Relaxed structures: SrIr2Si2

Films of SrIr2Si2 with (100) faces were cut to different thicknesses. Each has the bulk's composition, and bare surfaces. Indices refer to the conventional cell of the ordered crystal (P4/nmm). The in-plane lattice was held at the bulk's, and all atoms relaxed.

SrIr2Si2 (P4/nmm), relaxed in PBEsol:
{"group": "P4/nmm", "origin": 2, "cell": {"a": 4.148, "c": 10.062}, "sites": [["Ir", "2a", 0.25, 0.75, 0], ["Ir", "2c", 0.25, 0.25, 0.3746], ["Si", "2b", 0.25, 0.75, 0.5], ["Si", "2c", 0.25, 0.25, 0.1242], ["Sr", "2c", 0.25, 0.25, 0.7485]]}

The (100) surface of SrIr2Si2 (P4/nmm), 4.1 Å film, relaxed in r2SCAN:
10
Lattice="4.1689 0 0 0 10.1343 0 0 0 15.074" pbc="T T F"
Sr 0 7.772 6.245
Ir 2.084 0.223 6.633
Si 0 1.275 6.6
Ir 0 3.711 6.645
Si 2.084 4.834 6.703
Si 0 5.3 8.371
Ir 2.084 6.423 8.429
Ir 0 9.911 8.441
Si 2.084 8.86 8.474
Sr 2.084 2.363 8.829

The (100) surface of SrIr2Si2 (P4/nmm), 4.1 Å film, relaxed in PBEsol:
10
Lattice="4.1478 0 0 0 10.0617 0 0 0 15.074" pbc="T T F"
Sr 0 7.719 6.286
Ir 2.074 0.206 6.633
Si 0 1.268 6.577
Ir 0 3.685 6.638
Si 2.074 4.805 6.687
Si 0 5.257 8.387
Ir 2.074 6.377 8.436
Ir 0 9.856 8.441
Si 2.074 8.793 8.497
Sr 2.074 2.343 8.788

The (100) surface of SrIr2Si2 (P4/nmm), 6.2 Å film, relaxed in r2SCAN:
15
Lattice="4.1689 0 0 0 10.1343 0 0 0 17.1481" pbc="T T F"
Sr 0 7.707 6.317
Si 0 1.22 6.442
Ir 0 3.793 6.536
Si 2.084 4.946 6.639
Ir 2.084 0.132 6.673
Sr 2.084 2.494 8.574
Si 0 5.004 8.574
Ir 2.084 6.353 8.574
Si 2.084 8.865 8.574
Ir 0 10.07 8.574
Ir 2.084 0.132 10.475
Si 2.084 4.946 10.509
Ir 0 3.793 10.612
Si 0 1.22 10.706
Sr 0 7.707 10.831

The (100) surface of SrIr2Si2 (P4/nmm), 6.2 Å film, relaxed in PBEsol:
15
Lattice="4.1478 0 0 0 10.0617 0 0 0 17.1481" pbc="T T F"
Sr 0 7.655 6.35
Si 0 1.234 6.453
Ir 0 3.751 6.532
Si 2.074 4.905 6.629
Ir 2.074 0.13 6.683
Sr 2.074 2.486 8.574
Si 0 4.965 8.574
Ir 2.074 6.304 8.574
Si 2.074 8.781 8.574
Ir 0 10.002 8.574
Ir 2.074 0.13 10.465
Si 2.074 4.905 10.519
Ir 0 3.751 10.616
Si 0 1.234 10.695
Sr 0 7.655 10.798

The (100) surface of SrIr2Si2 (P4/nmm), 8.3 Å film, relaxed in r2SCAN:
20
Lattice="4.1689 0 0 0 10.1343 0 0 0 19.2221" pbc="T T F"
Sr 0 7.712 6.301
Si 0 1.268 6.495
Ir 0 3.743 6.455
Si 2.084 4.899 6.523
Ir 2.084 0.181 6.699
Si 0 4.977 8.516
Ir 2.084 6.292 8.491
Sr 2.084 2.569 8.627
Si 2.084 8.866 8.551
Ir 0 10.106 8.603
Ir 2.084 0.028 10.619
Sr 0 7.566 10.595
Si 0 1.269 10.671
Ir 0 3.842 10.731
Si 2.084 5.157 10.706
Ir 0 9.953 12.523
Si 0 5.235 12.699
Si 2.084 8.866 12.728
Ir 2.084 6.392 12.767
Sr 2.084 2.422 12.921

The (100) surface of SrIr2Si2 (P4/nmm), 8.3 Å film, relaxed in PBEsol:
20
Lattice="4.1478 0 0 0 10.0617 0 0 0 19.2221" pbc="T T F"
Sr 0 7.661 6.338
Si 0 1.269 6.511
Ir 0 3.715 6.459
Si 2.074 4.868 6.521
Ir 2.074 0.167 6.718
Si 0 4.939 8.524
Ir 2.074 6.252 8.497
Sr 2.074 2.555 8.621
Si 2.074 8.775 8.567
Ir 0 10.03 8.612
Ir 2.074 0.031 10.61
Sr 0 7.507 10.602
Si 0 1.287 10.655
Ir 0 3.81 10.725
Si 2.074 5.122 10.698
Ir 0 9.895 12.504
Si 0 5.194 12.701
Si 2.074 8.793 12.711
Ir 2.074 6.346 12.763
Sr 2.074 2.4 12.885
